Computed properties of Mg3GeZn3O7 (R3m)

Mg3GeZn3O7 was built from Mg3CdZn3O7 (R3m; itself made from ZnO by substitution) by replacing Cd by Ge.

How was it computed?
We optimised the atoms and lattice with plane-wave r2SCAN in VASP, keeping the symmetry. For comparison we relaxed it with PBEsol (VASP) and the machine-learned potential SevenNet-0.

Computing times, on virtual CPUs of a shared Intel Xeon server
Method | k-points | One run
r2SCAN (VASP) | 8×8×8 | 4.8 min on 16 CPUs
PBEsol (VASP) | 8×8×8 | 5.8 min on 2 CPUs
SevenNet-0 | n/a | under 1 s on 1 CPU
One run is the wall time to compute the 14-atom cell from scratch, at fixed geometry with those k-points, plus any analysis of its bands, orbitals and charges, which differs between methods.

A machine-learned potential finds that this structure, once disturbed, distorts and gains at least 22 meV per atom.

Where are the atoms?
The crystal is trigonal (R3m). Its primitive cell in fractional coordinates:
a, b, c = 3.235, 3.235, 19.203 Å; α, β, γ = 94.83°, 94.83°, 60°
O 0.3211 0.3211 0.9633
O 0.6089 0.6089 0.8267
O 0.8966 0.8966 0.6898
O 0.1847 0.1847 0.5541
O 0.4585 0.4585 0.3754
O 0.7462 0.7462 0.2387
O 0.0338 0.0338 0.1015
Mg 0.2864 0.2864 0.8592
Mg 0.5741 0.5741 0.7224
Mg 0.8619 0.8619 0.5856
Zn 0.9991 0.9991 0.9972
Zn 0.4237 0.4237 0.2711
Zn 0.7114 0.7114 0.1342
Ge 0.1436 0.1436 0.4308

What does the calculation predict?
Property | Method and value
Band gap (eV) | r2SCAN gives 0.76, PBEsol gives 0.33
Formation energy (eV/atom) | r2SCAN gives −2.006, PBEsol gives −1.862, SevenNet-0 gives −1.857
Volume per atom (Å³) | r2SCAN gives 12.38, PBEsol gives 12.39, SevenNet-0 gives 12.82
Harmonic-mean electron mass (m_e) | PBEsol gives 0.333

In r2SCAN the gap is indirect; the valence edge is mainly O p and Ge s; the conduction edge is mainly Ge p and O p.

What is known of its stability?
At 0 K, SevenNet-0 finds it unstable, with imaginary vibration at the zone centre (down to 30i cm⁻¹).